Relaxed structures: MgZn

The crystal structure of MgZn was changed from P63/mmc to CuPt type, CsCl type or P-6m2. The composition was held, and the atoms and the lattice relaxed within each structure's symmetry.

MgZn (R-3m), relaxed in PBE (GPAW):
{"group": "R-3m", "cell": {"a": 3.1, "c": 13.566}, "sites": [["Mg", "3a", 0, 0, 0], ["Zn", "3b", 0, 0, 0.5]]}

MgZn (Pm-3m), unstable to distortion according to a learned potential, relaxed in PBE (GPAW):
{"group": "Pm-3m", "cell": {"a": 3.301}, "sites": [["Mg", "1a", 0, 0, 0], ["Zn", "1b", 0.5, 0.5, 0.5]]}

MgZn (P-6m2), relaxed in PBE (GPAW):
{"group": "P-6m2", "cell": {"a": 3.079, "c": 4.518}, "sites": [["Mg", "1b", 0, 0, 0.5], ["Zn", "1e", "2/3", "1/3", 0]]}
